Trigonal Mg2ZrVS6 from first principles

Mg2ZrVS6 was built from Mg2ZrTiS6 (R3; itself made from NiTiO3 by substitution) by replacing Ti by V.

We optimised the atoms and lattice with plane-wave PBE, keeping the symmetry. We then ran r2SCAN on the result. For comparison we relaxed it with the machine-learned potential PET-OMat-S.

Computing times, on virtual CPUs of a shared Intel Xeon (Granite Rapids) server
Method | k-points | One run
PBE | 6×6×6 | 2.5 min on 2 CPUs
r2SCAN | 6×6×6 | 2.6 min on 2 CPUs
PET-OMat-S | n/a | 1.3 s on 1 CPU
One run is the wall time to compute the 10-atom cell from scratch, at fixed geometry with those k-points, plus any analysis of its bands, orbitals and charges, which differs between methods.

The density of states is a broadened average over interpolated bands, and can be 20% or more from the value at the Fermi level itself. The formation energy's elemental references include the S8 molecule. Bulk Mg2ZrVS6 was computed with parallel spins. At its relaxed geometry under PBE, the lower of two antiparallel starts ends about 20 meV per magnetic atom higher, and no other order was tried.

The crystal is trigonal (R3). Its primitive cell in fractional coordinates:
a, b, c = 6.839, 6.839, 6.839 Å; α, β, γ = 54.98°, 54.98°, 54.98°
Mg 0.6482 0.6482 0.6482
Mg 0.3498 0.3498 0.3498
S 0.2172 0.5878 0.941
S 0.941 0.2172 0.5878
S 0.5878 0.941 0.2172
S 0.7555 0.448 0.0539
S 0.0539 0.7555 0.448
S 0.448 0.0539 0.7555
V 0.8416 0.8416 0.8416
Zr 0.1569 0.1569 0.1569

At 0 K, PET-OMat-S finds no imaginary vibration in a supercell of 80 atoms.

Property | PBE | PET-OMat-S | r2SCAN
Formation energy (eV/atom) | −1.195 | −1.189 | n/a
Spin moment per atom (μB) | 0.10 | n/a | 0.10
Volume per atom (Å³) | 19.97 | 19.96 | n/a
Bulk modulus (GPa) | n/a | 71 | n/a
Density of states at E_F (states/eV per atom) | 0.48 | n/a | 0.39

It has no band gap in PBE, and the states at the Fermi level are mainly V d.